Crystal record: Mg6HgO7 (Immm)

Mg6HgO7 was built from Mg6ZnO7 (Immm; itself made from MgO by substitution) by replacing Zn by Hg.

We optimised the atoms and lattice with plane-wave r2SCAN in VASP, keeping the symmetry. We then ran the hybrid HSE06 (VASP) on the result. For comparison we relaxed it with PBEsol (VASP).

Computing times, on virtual CPUs of a shared AMD EPYC server
Method | k-points | One run
r2SCAN (VASP) | 9×9×9 | 5.4 min on 8 CPUs
PBEsol (VASP) | 9×9×9 | 3.3 min on 2 CPUs
HSE06 (VASP) | 5×5×5 | 31 min on 16 CPUs
One run is the wall time to compute the 14-atom cell from scratch, at fixed geometry with those k-points, plus any analysis of its bands, orbitals and charges, which differs between methods.

A machine-learned potential finds that this structure, once disturbed, distorts and gains at least 8 meV per atom. Spin-orbit coupling is left out of the properties listed below, though the crystal holds Hg.

Band gap (eV): r2SCAN gives 1.44, HSE06 gives 2.26, PBEsol gives 1.03
Formation energy (eV/atom): r2SCAN gives −2.554, PBEsol gives −2.382
Volume per atom (Å³): r2SCAN gives 10.14, PBEsol gives 10.19
Bulk modulus (GPa): PBEsol gives 153
Harmonic-mean electron mass (m_e): r2SCAN gives 0.470, PBEsol gives 0.393
Harmonic-mean hole mass (m_e): r2SCAN gives 2.35, PBEsol gives 2.36

In r2SCAN the gap is indirect; the valence edge is mainly O p; the conduction edge is mainly O p and Hg s.

At 0 K, PBEsol finds it unstable, with imaginary vibration at the zone centre (down to 98i cm⁻¹).

The crystal is orthorhombic, Immm (No. 71), with a = 3.032 Å, b = 4.303 Å, c = 21.762 Å. Its sites are O 4j (0, 1/2, 0.2177), 4j (1/2, 0, 0.1465), 4j (0, 1/2, 0.0876), 2b (1/2, 0, 0); Mg 4i (0, 0, 0.2155), 4i (0, 0, 0.3504), 4i (0, 0, 0.0799); Hg 2c (0, 0, 1/2). Mg has 6 O at 2.03 to 2.31 Å; Hg has 6 O at 2.15 to 2.43 Å.